Relaxed structures: SrCaN4

A uniaxial stress strained SrCaN4 along [010]. Positive strain is tensile. Indices refer to the conventional cell of the ordered crystal (C2). The atoms and the rest of the lattice relaxed, so that the only stress is the imposed one.

SrCaN4 (C2), relaxed in HSE03 (our DFT code):
{"group": "C2", "cell": {"a": 6.482, "b": 4.043, "c": 6.679, "beta": 102.95}, "sites": [["Ca", "2b", 0, 0.5882, 0.5], ["N", "4c", 0.1986, 0.1712, 0.6847], ["N", "4c", 0.1986, 0.4545, 0.2103], ["Sr", "2a", 0, 0.0195, 0]]}

SrCaN4 (C2), relaxed in WC (SIESTA):
{"group": "C2", "cell": {"a": 6.353, "b": 4.018, "c": 6.648, "beta": 104.2}, "sites": [["Ca", "2b", 0, 0.6107, 0.5], ["N", "4c", 0.1965, 0.1809, 0.6827], ["N", "4c", 0.2005, 0.4433, 0.2113], ["Sr", "2a", 0, 0, 0]]}

SrCaN4 (C2), -1% uniaxial strain along [010], relaxed in r2SCAN (our DFT code):
{"group": "C2", "cell": {"a": 6.475, "b": 3.989, "c": 6.681, "beta": 103.48}, "sites": [["Ca", "2b", 0, 0.6036, 0.5], ["N", "4c", 0.198, 0.1761, 0.684], ["N", "4c", 0.2011, 0.4484, 0.2117], ["Sr", "2a", 0, 0.0064, 0]]}

SrCaN4 (C2), -1% uniaxial strain along [010], relaxed in PBEsol (our DFT code):
{"group": "C2", "cell": {"a": 6.408, "b": 3.956, "c": 6.629, "beta": 103.51}, "sites": [["Ca", "2b", 0, 0.6049, 0.5], ["N", "4c", 0.1972, 0.1774, 0.6839], ["N", "4c", 0.2008, 0.4469, 0.2114], ["Sr", "2a", 0, 0.0055, 0]]}

SrCaN4 (C2), -1% uniaxial strain along [010], relaxed in HSE06 (our DFT code):
{"group": "C2", "cell": {"a": 6.498, "b": 4.0, "c": 6.688, "beta": 102.5}, "sites": [["Ca", "2b", 0, 0.59, 0.5], ["N", "4c", 0.1976, 0.1706, 0.6845], ["N", "4c", 0.1984, 0.4546, 0.2104], ["Sr", "2a", 0, 0.0185, 0]]}

SrCaN4 (C2), -1% uniaxial strain along [010], relaxed in WC (SIESTA):
{"group": "C2", "cell": {"a": 6.38, "b": 3.977, "c": 6.662, "beta": 103.74}, "sites": [["Ca", "2b", 0, 0.6121, 0.5], ["N", "4c", 0.196, 0.1809, 0.6826], ["N", "4c", 0.2006, 0.4429, 0.2113], ["Sr", "2a", 0, 0.9991, 0]]}

SrCaN4 (C2), +1% uniaxial strain along [010], relaxed in r2SCAN (our DFT code):
{"group": "C2", "cell": {"a": 6.429, "b": 4.07, "c": 6.657, "beta": 104.21}, "sites": [["Ca", "2b", 0, 0.6001, 0.5], ["N", "4c", 0.1991, 0.1759, 0.6842], ["N", "4c", 0.2008, 0.4493, 0.2116], ["Sr", "2a", 0, 0.0085, 0]]}

SrCaN4 (C2), +1% uniaxial strain along [010], relaxed in PBEsol (our DFT code):
{"group": "C2", "cell": {"a": 6.363, "b": 4.036, "c": 6.601, "beta": 104.3}, "sites": [["Ca", "2b", 0, 0.6015, 0.5], ["N", "4c", 0.1981, 0.1771, 0.6841], ["N", "4c", 0.2005, 0.4478, 0.2113], ["Sr", "2a", 0, 0.0077, 0]]}

SrCaN4 (C2), +1% uniaxial strain along [010], relaxed in HSE06 (our DFT code):
{"group": "C2", "cell": {"a": 6.462, "b": 4.081, "c": 6.658, "beta": 103.02}, "sites": [["Ca", "2b", 0, 0.5846, 0.5], ["N", "4c", 0.1974, 0.456, 0.21], ["N", "4c", 0.1988, 0.1702, 0.6849], ["Sr", "2a", 0, 0.0218, 0]]}

SrCaN4 (C2), +1% uniaxial strain along [010], relaxed in WC (SIESTA):
{"group": "C2", "cell": {"a": 6.328, "b": 4.058, "c": 6.635, "beta": 104.64}, "sites": [["Ca", "2b", 0, 0.6092, 0.5], ["N", "4c", 0.1969, 0.1808, 0.6828], ["N", "4c", 0.2005, 0.4437, 0.2114], ["Sr", "2a", 0, 0.0009, 0]]}

SrCaN4 (C2), +2% uniaxial strain along [010], relaxed in r2SCAN (our DFT code):
{"group": "C2", "cell": {"a": 6.409, "b": 4.11, "c": 6.641, "beta": 104.56}, "sites": [["Ca", "2b", 0, 0.5981, 0.5], ["N", "4c", 0.1997, 0.1758, 0.6844], ["N", "4c", 0.2007, 0.4498, 0.2115], ["Sr", "2a", 0, 0.0097, 0]]}

SrCaN4 (C2), +2% uniaxial strain along [010], relaxed in PBEsol (our DFT code):
{"group": "C2", "cell": {"a": 6.341, "b": 4.076, "c": 6.587, "beta": 104.69}, "sites": [["Ca", "2b", 0, 0.5998, 0.5], ["N", "4c", 0.1986, 0.177, 0.6842], ["N", "4c", 0.2003, 0.4483, 0.2112], ["Sr", "2a", 0, 0.0087, 0]]}

SrCaN4 (C2), +2% uniaxial strain along [010], relaxed in HSE03 (our DFT code):
{"group": "C2", "cell": {"a": 6.446, "b": 4.124, "c": 6.647, "beta": 103.4}, "sites": [["Ca", "2b", 0, 0.5825, 0.5], ["N", "4c", 0.1975, 0.4561, 0.2098], ["N", "4c", 0.2, 0.1708, 0.6851], ["Sr", "2a", 0, 0.0228, 0]]}

SrCaN4 (C2), +2% uniaxial strain along [010], relaxed in HSE06 (our DFT code):
{"group": "C2", "cell": {"a": 6.445, "b": 4.122, "c": 6.641, "beta": 103.24}, "sites": [["Ca", "2b", 0, 0.5818, 0.5], ["N", "4c", 0.1969, 0.4569, 0.2096], ["N", "4c", 0.1996, 0.1701, 0.6851], ["Sr", "2a", 0, 0.0234, 0]]}

SrCaN4 (C2), +2% uniaxial strain along [010], relaxed in WC (SIESTA):
{"group": "C2", "cell": {"a": 6.306, "b": 4.098, "c": 6.619, "beta": 105.04}, "sites": [["Ca", "2b", 0, 0.6075, 0.5], ["N", "4c", 0.1973, 0.1806, 0.6828], ["N", "4c", 0.2003, 0.4441, 0.2114], ["Sr", "2a", 0, 0.0021, 0]]}

SrCaN4 (C2), +2% uniaxial strain along [010], other dimensions held, relaxed in r2SCAN (our DFT code):
{"group": "C2", "cell": {"a": 6.45, "b": 4.11, "c": 6.671, "beta": 103.84}, "sites": [["Ca", "2b", 0, 0.5933, 0.5], ["N", "4c", 0.1999, 0.4515, 0.2109], ["N", "4c", 0.2002, 0.1748, 0.6847], ["Sr", "2a", 0, 0.0131, 0]]}

SrCaN4 (C2), +2% uniaxial strain along [010], other dimensions held, relaxed in PBEsol (our DFT code):
{"group": "C2", "cell": {"a": 6.385, "b": 4.076, "c": 6.615, "beta": 103.9}, "sites": [["Ca", "2b", 0, 0.5946, 0.5], ["N", "4c", 0.1992, 0.176, 0.6846], ["N", "4c", 0.1997, 0.45, 0.2107], ["Sr", "2a", 0, 0.0125, 0]]}

SrCaN4 (C2), +2% uniaxial strain along [010], other dimensions held, relaxed in HSE06 (our DFT code):
{"group": "C2", "cell": {"a": 6.481, "b": 4.122, "c": 6.672, "beta": 102.75}, "sites": [["Ca", "2b", 0, 0.5778, 0.5], ["N", "4c", 0.1965, 0.4582, 0.2092], ["N", "4c", 0.2003, 0.1693, 0.6852], ["Sr", "2a", 0, 0.0263, 0]]}

SrCaN4 (C2), +2% uniaxial strain along [010], other dimensions held, relaxed in WC (SIESTA):
{"group": "C2", "cell": {"a": 6.354, "b": 4.098, "c": 6.649, "beta": 104.19}, "sites": [["Ca", "2b", 0, 0.6021, 0.5], ["N", "4c", 0.1979, 0.1795, 0.6832], ["N", "4c", 0.1997, 0.4458, 0.2108], ["Sr", "2a", 0, 0.0061, 0]]}
